Relaxed structures: GeO2

In GeO2, one Ge atom in 8 was replaced by Fe, Ag or Sn. All runs used one cell of 24 atoms, in which the atoms and the lattice relaxed.

GeO2 (P41212), relaxed in LDA (CP2K):
{"group": "P4_12_12", "cell": {"a": 4.851, "c": 7.001}, "sites": [["Ge", "4a", 0.1702, 0.1702, 0], ["O", "8b", 0.1769, 0.776, 0.46]]}

Fe substituting for Ge in GeO2 (P41212), 1 in 8, spin-polarized, relaxed in r2SCAN (our DFT code):
{"group": "C2", "cell": {"a": 15.759, "b": 7.274, "c": 6.814, "beta": 114.51}, "sites": [["Fe", "2a", 0, 0.8206, 0], ["Ge", "2b", 0, 0.322, 0.5], ["Ge", "4c", 0.1217, 0.4903, 0.9588], ["Ge", "4c", 0.1305, 0.007, 0.4604], ["Ge", "4c", 0.2466, 0.6793, 0.7495], ["O", "4c", 0.0203, 0.4637, 0.7223], ["O", "4c", 0.0335, 0.9796, 0.2168], ["O", "4c", 0.0987, 0.6751, 0.0952], ["O", "4c", 0.1035, 0.1969, 0.5813], ["O", "4c", 0.1472, 0.2938, 0.1194], ["O", "4c", 0.1478, 0.817, 0.6297], ["O", "4c", 0.2243, 0.5358, 0.9277], ["O", "4c", 0.2364, 0.0402, 0.4405]]}

Fe substituting for Ge in GeO2 (P41212), 1 in 8, spin-polarized, relaxed in PBEsol (our DFT code):
{"group": "C2", "cell": {"a": 15.888, "b": 7.291, "c": 6.821, "beta": 114.24}, "sites": [["Fe", "2a", 0, 0.8193, 0], ["Ge", "2b", 0, 0.3199, 0.5], ["Ge", "4c", 0.1213, 0.49, 0.957], ["Ge", "4c", 0.1309, 0.0074, 0.4584], ["Ge", "4c", 0.2464, 0.6815, 0.7498], ["O", "4c", 0.0199, 0.4633, 0.7221], ["O", "4c", 0.0349, 0.9796, 0.2139], ["O", "4c", 0.0972, 0.6738, 0.0945], ["O", "4c", 0.1036, 0.1964, 0.5819], ["O", "4c", 0.147, 0.2931, 0.1193], ["O", "4c", 0.1474, 0.8178, 0.6299], ["O", "4c", 0.2243, 0.5365, 0.9286], ["O", "4c", 0.2372, 0.0411, 0.4418]]}

Fe substituting for Ge in GeO2 (P41212), 1 in 8, spin-polarized, relaxed in r2SCAN+rVV10 (our DFT code):
{"group": "C2", "cell": {"a": 15.482, "b": 7.181, "c": 6.673, "beta": 114.44}, "sites": [["Fe", "2a", 0, 0.8281, 0], ["Ge", "2b", 0, 0.3275, 0.5], ["Ge", "4c", 0.1216, 0.4912, 0.9678], ["Ge", "4c", 0.1302, 0.0063, 0.4686], ["Ge", "4c", 0.2467, 0.6729, 0.7497], ["O", "4c", 0.0181, 0.4704, 0.726], ["O", "4c", 0.0302, 0.988, 0.2208], ["O", "4c", 0.1008, 0.6817, 0.1064], ["O", "4c", 0.106, 0.2014, 0.5935], ["O", "4c", 0.1448, 0.8101, 0.6344], ["O", "4c", 0.145, 0.2899, 0.1276], ["O", "4c", 0.2274, 0.5293, 0.938], ["O", "4c", 0.2383, 0.031, 0.4468]]}

Fe substituting for Ge in GeO2 (P41212), 1 in 8, spin-polarized, relaxed in LDA (CP2K):
{"group": "C2", "cell": {"a": 15.438, "b": 7.131, "c": 6.601, "beta": 114.2}, "sites": [["Fe", "2a", 0, 0.825, 0], ["Ge", "2b", 0, 0.3249, 0.5], ["Ge", "4c", 0.1213, 0.4899, 0.9648], ["Ge", "4c", 0.1308, 0.0075, 0.467], ["Ge", "4c", 0.2465, 0.6758, 0.7499], ["O", "4c", 0.0184, 0.4681, 0.7255], ["O", "4c", 0.0325, 0.9868, 0.2196], ["O", "4c", 0.0994, 0.6772, 0.1049], ["O", "4c", 0.105, 0.1998, 0.592], ["O", "4c", 0.1457, 0.2897, 0.1252], ["O", "4c", 0.1463, 0.8139, 0.6356], ["O", "4c", 0.2257, 0.5308, 0.9342], ["O", "4c", 0.2382, 0.0354, 0.447]]}

Ag substituting for Ge in GeO2 (P41212), 1 in 8, spin-polarized, relaxed in r2SCAN (our DFT code):
{"group": "C2", "cell": {"a": 16.465, "b": 7.837, "c": 6.18, "beta": 111.42}, "sites": [["Ag", "2a", 0, 0.2055, 0], ["Ge", "2b", 0, 0.7003, 0.5], ["Ge", "4c", 0.1255, 0.5147, 0.2685], ["Ge", "4c", 0.1376, 0.9834, 0.8476], ["Ge", "4c", 0.2326, 0.2989, 0.7413], ["O", "4c", 0.031, 0.5647, 0.321], ["O", "4c", 0.0845, 0.0204, 0.0432], ["O", "4c", 0.0915, 0.8222, 0.6471], ["O", "4c", 0.0932, 0.3704, 0.0353], ["O", "4c", 0.143, 0.1636, 0.6842], ["O", "4c", 0.1664, 0.6993, 0.1912], ["O", "4c", 0.2124, 0.4317, 0.5023], ["O", "4c", 0.246, 0.9279, 0.0114]]}

Ag substituting for Ge in GeO2 (P41212), 1 in 8, spin-polarized, relaxed in PBEsol (our DFT code):
{"group": "C2", "cell": {"a": 16.486, "b": 7.811, "c": 6.212, "beta": 111.59}, "sites": [["Ag", "2a", 0, 0.2051, 0], ["Ge", "2b", 0, 0.7001, 0.5], ["Ge", "4c", 0.1251, 0.5145, 0.269], ["Ge", "4c", 0.1372, 0.9837, 0.8468], ["Ge", "4c", 0.233, 0.2993, 0.7413], ["O", "4c", 0.0292, 0.5618, 0.3183], ["O", "4c", 0.0834, 0.0184, 0.0407], ["O", "4c", 0.093, 0.3693, 0.0344], ["O", "4c", 0.0933, 0.8209, 0.643], ["O", "4c", 0.1422, 0.1648, 0.6807], ["O", "4c", 0.1646, 0.7012, 0.1872], ["O", "4c", 0.2139, 0.4339, 0.5027], ["O", "4c", 0.2467, 0.9296, 0.0115]]}

Ag substituting for Ge in GeO2 (P41212), 1 in 8, spin-polarized, relaxed in r2SCAN+rVV10 (our DFT code):
{"group": "C2", "cell": {"a": 16.267, "b": 7.824, "c": 6.014, "beta": 111.03}, "sites": [["Ag", "2a", 0, 0.2015, 0], ["Ge", "2b", 0, 0.698, 0.5], ["Ge", "4c", 0.1254, 0.5154, 0.259], ["Ge", "4c", 0.1382, 0.9827, 0.8397], ["Ge", "4c", 0.2322, 0.302, 0.741], ["O", "4c", 0.0285, 0.5626, 0.3096], ["O", "4c", 0.0847, 0.0161, 0.0421], ["O", "4c", 0.0937, 0.8201, 0.635], ["O", "4c", 0.0939, 0.3652, 0.0271], ["O", "4c", 0.1418, 0.1649, 0.6721], ["O", "4c", 0.1651, 0.7025, 0.1799], ["O", "4c", 0.2143, 0.4379, 0.5], ["O", "4c", 0.2483, 0.9309, 0.0055]]}

Sn substituting for Ge in GeO2 (P41212), 1 in 8, relaxed in r2SCAN (our DFT code):
{"group": "C2", "cell": {"a": 16.123, "b": 7.094, "c": 7.122, "beta": 116.0}, "sites": [["Ge", "2b", 0, 0.3296, 0.5], ["Ge", "4c", 0.1274, 0.488, 0.942], ["Ge", "4c", 0.129, 0.011, 0.467], ["Ge", "4c", 0.2493, 0.1738, 0.2511], ["O", "4c", 0.0216, 0.4727, 0.7175], ["O", "4c", 0.0276, 0.9786, 0.2409], ["O", "4c", 0.1038, 0.2058, 0.5832], ["O", "4c", 0.1145, 0.6823, 0.0761], ["O", "4c", 0.1454, 0.2877, 0.0982], ["O", "4c", 0.1532, 0.8172, 0.6345], ["O", "4c", 0.2261, 0.5121, 0.9021], ["O", "4c", 0.2301, 0.0467, 0.4383], ["Sn", "2a", 0, 0.8187, 0]]}

Sn substituting for Ge in GeO2 (P41212), 1 in 8, relaxed in PBEsol (our DFT code):
{"group": "C2", "cell": {"a": 16.272, "b": 7.089, "c": 7.109, "beta": 115.77}, "sites": [["Ge", "2b", 0, 0.328, 0.5], ["Ge", "4c", 0.1276, 0.4882, 0.9408], ["Ge", "4c", 0.1289, 0.0108, 0.4651], ["Ge", "4c", 0.2494, 0.1751, 0.2515], ["O", "4c", 0.0215, 0.4735, 0.7182], ["O", "4c", 0.0273, 0.9798, 0.2399], ["O", "4c", 0.104, 0.2063, 0.5843], ["O", "4c", 0.115, 0.6838, 0.0769], ["O", "4c", 0.1454, 0.2874, 0.0993], ["O", "4c", 0.1524, 0.8161, 0.6344], ["O", "4c", 0.2266, 0.5109, 0.9029], ["O", "4c", 0.2306, 0.0462, 0.4404], ["Sn", "2a", 0, 0.8159, 0]]}

Sn substituting for Ge in GeO2 (P41212), 1 in 8, relaxed in r2SCAN+rVV10 (our DFT code):
{"group": "C2", "cell": {"a": 15.853, "b": 6.937, "c": 6.98, "beta": 115.78}, "sites": [["Ge", "2b", 0, 0.3389, 0.5], ["Ge", "4c", 0.1276, 0.4888, 0.9514], ["Ge", "4c", 0.1287, 0.0101, 0.4748], ["Ge", "4c", 0.2491, 0.1652, 0.2508], ["O", "4c", 0.02, 0.4835, 0.7222], ["O", "4c", 0.024, 0.9865, 0.2467], ["O", "4c", 0.1064, 0.2141, 0.5926], ["O", "4c", 0.1174, 0.6889, 0.0904], ["O", "4c", 0.1423, 0.2821, 0.1062], ["O", "4c", 0.1504, 0.8088, 0.6404], ["O", "4c", 0.2296, 0.505, 0.9157], ["O", "4c", 0.2321, 0.0341, 0.4447], ["Sn", "2a", 0, 0.8272, 0]]}

Sn substituting for Ge in GeO2 (P41212), 1 in 8, relaxed in LDA (CP2K):
{"group": "C2", "cell": {"a": 15.82, "b": 6.883, "c": 6.917, "beta": 115.64}, "sites": [["Ge", "2b", 0, 0.3347, 0.5], ["Ge", "4c", 0.1274, 0.4884, 0.948], ["Ge", "4c", 0.1289, 0.0103, 0.4715], ["Ge", "4c", 0.2493, 0.1684, 0.2509], ["O", "4c", 0.0207, 0.4801, 0.7211], ["O", "4c", 0.0254, 0.9858, 0.2444], ["O", "4c", 0.1054, 0.2112, 0.5903], ["O", "4c", 0.1158, 0.6872, 0.0859], ["O", "4c", 0.1437, 0.2836, 0.1048], ["O", "4c", 0.1512, 0.8111, 0.639], ["O", "4c", 0.2282, 0.5067, 0.9115], ["O", "4c", 0.2315, 0.0375, 0.4431], ["Sn", "2a", 0, 0.8247, 0]]}
